Relaxed structures: CoNi2Zn

In CoNi2Zn, every Zn atom was replaced by Cd, In or Hg. Each began in the structure of CoNi2Zn, and the atoms and the lattice relaxed within its symmetry.

CoNi2Zn (P4/mmm), spin-polarized, relaxed in MS-B86bl (VASP):
{"group": "P4/mmm", "cell": {"a": 2.52, "c": 7.003}, "sites": [["Co", "1a", 0, 0, 0], ["Ni", "2h", 0.5, 0.5, 0.2419], ["Zn", "1b", 0, 0, 0.5]]}

CoNi2Zn (P4/mmm), spin-polarized, relaxed in WC (SIESTA):
{"group": "P4/mmm", "cell": {"a": 2.525, "c": 6.878}, "sites": [["Co", "1a", 0, 0, 0], ["Ni", "2h", 0.5, 0.5, 0.2391], ["Zn", "1b", 0, 0, 0.5]]}

CoNi2Cd (P4/mmm), spin-polarized, relaxed in r2SCAN (VASP):
{"group": "P4/mmm", "cell": {"a": 2.709, "c": 6.96}, "sites": [["Cd", "1b", 0, 0, 0.5], ["Co", "1a", 0, 0, 0], ["Ni", "2h", 0.5, 0.5, 0.2133]]}

CoNi2Cd (P4/mmm), spin-polarized, relaxed in MS-B86bl (VASP):
{"group": "P4/mmm", "cell": {"a": 2.704, "c": 6.987}, "sites": [["Cd", "1b", 0, 0, 0.5], ["Co", "1a", 0, 0, 0], ["Ni", "2h", 0.5, 0.5, 0.2155]]}

CoNi2In (P4/mmm), spin-polarized, unstable to distortion according to a learned potential, relaxed in r2SCAN (VASP) (doubtful):
{"group": "P4/mmm", "cell": {"a": 2.978, "c": 5.933}, "sites": [["Co", "1a", 0, 0, 0], ["In", "1b", 0, 0, 0.5], ["Ni", "2h", 0.5, 0.5, 0.2136]]}

CoNi2In (P4/mmm), spin-polarized, unstable to distortion according to a learned potential, relaxed in MS-B86bl (VASP):
{"group": "P4/mmm", "cell": {"a": 2.986, "c": 5.889}, "sites": [["Co", "1a", 0, 0, 0], ["In", "1b", 0, 0, 0.5], ["Ni", "2h", 0.5, 0.5, 0.217]]}

CoNi2Hg (P4/mmm), spin-polarized, relaxed in WC (SIESTA):
{"group": "P4/mmm", "cell": {"a": 2.771, "c": 6.644}, "sites": [["Co", "1a", 0, 0, 0], ["Hg", "1b", 0, 0, 0.5], ["Ni", "2h", 0.5, 0.5, 0.2116]]}

CoNi2Hg (P4/mmm), held on the lattice of CoNi2Zn, spin-polarized, relaxed in PBEsol (VASP):
{"group": "P4/mmm", "cell": {"a": 2.519, "c": 6.894}, "sites": [["Co", "1a", 0, 0, 0], ["Hg", "1b", 0, 0, 0.5], ["Ni", "2h", 0.5, 0.5, 0.217]]}

CoNi2Hg (P4/mmm), held on the lattice of CoNi2Zn, spin-polarized, relaxed in r2SCAN (VASP):
{"group": "P4/mmm", "cell": {"a": 2.535, "c": 6.931}, "sites": [["Co", "1a", 0, 0, 0], ["Hg", "1b", 0, 0, 0.5], ["Ni", "2h", 0.5, 0.5, 0.216]]}

CoNi2Hg (P4/mmm), held on the lattice of CoNi2Zn, spin-polarized, relaxed in MS-B86bl (VASP):
{"group": "P4/mmm", "cell": {"a": 2.52, "c": 7.003}, "sites": [["Co", "1a", 0, 0, 0], ["Hg", "1b", 0, 0, 0.5], ["Ni", "2h", 0.5, 0.5, 0.2183]]}
